Relaxed structures: Ni

Films of Ni with (10-10) faces were cut to different thicknesses. Each has the bulk's composition, and bare surfaces. The in-plane lattice was held at the bulk's, and all atoms relaxed.

The (10-10) surface of Ni (P63/mmc), 4.2 Å film, spin-polarized, relaxed in PBEsol (VASP):
4
Lattice="2.4468 0 0 0 4.0138 0 0 0 15.8253" pbc="T T F"
Ni 1.223 3.01 6.689
Ni 0 1.003 7.09
Ni 0 3.01 8.735
Ni 1.223 1.003 9.136

The (10-10) surface of Ni (P63/mmc), 6.4 Å film, spin-polarized, relaxed in PBEsol (VASP):
6
Lattice="2.4468 0 0 0 4.0138 0 0 0 17.9444" pbc="T T F"
Ni 1.223 3.01 6.627
Ni 0 1.003 7.164
Ni 0 3.01 8.662
Ni 1.223 1.003 9.282
Ni 1.223 3.01 10.78
Ni 0 1.003 11.318

The (10-10) surface of Ni (P63/mmc), 8.5 Å film, spin-polarized, relaxed in PBEsol (VASP):
8
Lattice="2.4468 0 0 0 4.0138 0 0 0 20.0634" pbc="T T F"
Ni 1.223 3.01 6.619
Ni 0 1.003 7.167
Ni 0 3.01 8.656
Ni 1.223 1.003 9.309
Ni 1.223 3.01 10.754
Ni 0 1.003 11.407
Ni 0 3.01 12.896
Ni 1.223 1.003 13.445

The (10-10) surface of Ni (P63/mmc), 10.6 Å film, spin-polarized, relaxed in PBEsol (VASP):
10
Lattice="2.4468 0 0 0 4.0138 0 0 0 22.1824" pbc="T T F"
Ni 1.223 3.01 6.612
Ni 0 1.003 7.168
Ni 0 3.01 8.651
Ni 1.223 1.003 9.313
Ni 1.223 3.01 10.75
Ni 0 1.003 11.433
Ni 0 3.01 12.87
Ni 1.223 1.003 13.532
Ni 1.223 3.01 15.014
Ni 0 1.003 15.571
